Relaxed structures: YScO3

One point defect at a time was put into YScO3: Sc vacancy; Sc interstitial; F interstitial. The perfect cell has 40 atoms. Its lattice was held, and the atoms relaxed.

A neutral Sc vacancy in YScO3 (R-3), 40-atom cell, spin-polarized, relaxed in r2SCAN:
{"group": "R3", "cell": {"a": 11.083, "c": 14.708}, "sites": [["O", "9b", 0.0138, 0.361, 0.7462], ["O", "9b", 0.0183, 0.8485, 0.7567], ["O", "9b", 0.0185, 0.8291, 0.079], ["O", "9b", 0.0202, 0.6781, 0.5901], ["O", "9b", 0.0305, 0.2202, 0.5864], ["O", "9b", 0.1518, 0.011, 0.2538], ["O", "9b", 0.1542, 0.4703, 0.5829], ["O", "9b", 0.179, 0.1513, 0.4169], ["Sc", "3a", 0, 0, 0.3527], ["Sc", "9b", 0.1615, 0.8272, 0.689], ["Sc", "9b", 0.1634, 0.3334, 0.9804], ["Y", "3a", 0, 0, 0.1373], ["Y", "3a", 0, 0, 0.8422], ["Y", "9b", 0.0006, 0.499, 0.1315], ["Y", "9b", 0.0053, 0.5063, 0.8606]]}

A neutral Sc vacancy in YScO3 (R-3), 40-atom cell, spin-polarized, relaxed in PBEsol:
{"group": "R3", "cell": {"a": 11.033, "c": 14.593}, "sites": [["O", "9b", 0.0138, 0.3615, 0.7464], ["O", "9b", 0.0178, 0.8488, 0.7569], ["O", "9b", 0.0185, 0.8285, 0.0789], ["O", "9b", 0.0212, 0.6791, 0.5895], ["O", "9b", 0.0306, 0.2214, 0.5862], ["O", "9b", 0.1518, 0.0119, 0.2532], ["O", "9b", 0.1559, 0.4728, 0.5831], ["O", "9b", 0.1794, 0.1513, 0.4166], ["Sc", "3a", 0, 0, 0.3522], ["Sc", "9b", 0.0001, 0.5047, 0.3553], ["Sc", "9b", 0.1643, 0.3335, 0.9804], ["Y", "3a", 0, 0, 0.1363], ["Y", "3a", 0, 0, 0.8435], ["Y", "9b", 0.0018, 0.4994, 0.1321], ["Y", "9b", 0.0046, 0.5051, 0.8614]]}

A neutral Sc interstitial in YScO3 (R-3), 40-atom cell, relaxed in r2SCAN:
{"group": "R-3", "cell": {"a": 11.083, "c": 14.708}, "sites": [["O", "18f", 0.0035, 0.3537, 0.7444], ["O", "18f", 0.0154, 0.8195, 0.0785], ["O", "18f", 0.0214, 0.861, 0.7582], ["O", "18f", 0.0219, 0.1712, 0.584], ["Sc", "3b", 0, 0, 0.5], ["Sc", "6c", 0, 0, 0.3282], ["Sc", "18f", 0.0011, 0.4997, 0.3525], ["Y", "6c", 0, 0, 0.1274], ["Y", "18f", 0.0058, 0.5004, 0.8608]]}

A neutral Sc interstitial in YScO3 (R-3), 40-atom cell, relaxed in PBEsol:
{"group": "R-3", "cell": {"a": 11.033, "c": 14.593}, "sites": [["O", "18f", 0.0028, 0.3537, 0.7444], ["O", "18f", 0.0158, 0.8185, 0.0788], ["O", "18f", 0.0222, 0.8617, 0.7596], ["O", "18f", 0.0224, 0.1702, 0.5843], ["Sc", "3b", 0, 0, 0.5], ["Sc", "6c", 0, 0, 0.3266], ["Sc", "18f", 0.0012, 0.4997, 0.3529], ["Y", "6c", 0, 0, 0.1262], ["Y", "18f", 0.0055, 0.4996, 0.861]]}

A neutral F interstitial in YScO3 (R-3), 40-atom cell, spin-polarized, relaxed in r2SCAN:
41
Lattice="-5.5417 -3.1995 4.9028 -5.5417 3.1995 -4.9028 0 -6.399 -4.9028" pbc="T T T"
Y -5.526 -3.307 -7.766
O -4.637 -4.661 -6.098
O -7.162 -3.321 -6.088
O -4.787 -1.82 -6.082
Sc -8.3 -4.819 -5.218
Sc -2.75 -4.811 -5.23
Sc -5.532 -0.1 -5.154
Sc -5.511 -3.277 -4.625
O -9.057 -6.305 -3.781
O -3.486 -6.301 -3.763
O -1.09 -4.783 -3.76
O -3.609 -3.463 -3.791
O -6.667 -4.753 -3.722
O -9.193 -3.468 -3.743
O -6.261 -1.552 -3.709
O -3.933 0.066 -3.723
O -6.456 1.293 -3.738
Y -8.316 -1.602 -2.981
Y -2.69 -1.583 -2.971
Y -5.543 -6.473 -2.837
Y -8.316 -4.789 -2.055
Y -2.722 -4.812 -2.103
Y -5.554 -0.14 -1.965
O -4.237 -1.876 -1.363
O -7.786 -0.109 -1.37
O -4.642 -7.788 -1.18
O -4.75 -4.976 -1.222
O -7.347 -2.985 -1.162
O -1.792 -3.019 -1.209
O -9.895 -1.879 -1.204
O -1.975 -0.171 -1.193
O -7.171 -6.43 -1.124
Sc -5.446 -3.292 -0.369
F -6 -1.02 0.116
Sc -8.337 -1.631 0.216
Sc -2.753 -1.63 0.223
Sc -5.525 -6.461 0.295
O -6.134 -4.701 1.177
O -3.987 -3.041 1.154
O -6.92 -2.068 1.798
Y -5.415 -3.319 2.987

A neutral F interstitial in YScO3 (R-3), 40-atom cell, spin-polarized, relaxed in PBEsol:
41
Lattice="-5.5164 -3.1849 4.8642 -5.5164 3.1849 -4.8642 0 -6.3698 -4.8642" pbc="T T T"
Y -5.502 -3.291 -7.71
O -4.619 -4.633 -6.056
O -7.127 -3.302 -6.044
O -4.772 -1.813 -6.04
Sc -8.256 -4.798 -5.179
Sc -2.739 -4.776 -5.201
Sc -5.507 -0.095 -5.123
Sc -5.488 -3.261 -4.585
O -3.588 -3.445 -3.765
O -9.011 -6.273 -3.744
O -3.474 -6.27 -3.739
O -1.091 -4.765 -3.736
O -6.64 -4.731 -3.691
O -9.148 -3.456 -3.71
O -6.23 -1.541 -3.678
O -3.921 0.065 -3.687
O -6.431 1.286 -3.711
Y -8.276 -1.598 -2.952
Y -2.671 -1.574 -2.956
Y -5.532 -6.457 -2.815
Y -2.717 -4.791 -2.089
Y -8.283 -4.764 -2.037
Y -5.525 -0.139 -1.955
O -4.214 -1.87 -1.354
O -7.749 -0.11 -1.362
O -4.615 -7.746 -1.173
O -4.734 -4.955 -1.216
O -7.314 -2.97 -1.157
O -1.787 -2.996 -1.212
O -9.841 -1.875 -1.196
O -1.967 -0.168 -1.192
O -7.135 -6.39 -1.111
Sc -5.429 -3.282 -0.362
F -5.975 -1.018 0.107
Sc -8.284 -1.628 0.237
Sc -2.753 -1.629 0.228
Sc -5.495 -6.434 0.299
O -6.091 -4.681 1.176
O -3.967 -3.026 1.151
O -6.895 -2.079 1.808
Y -5.382 -3.299 2.967
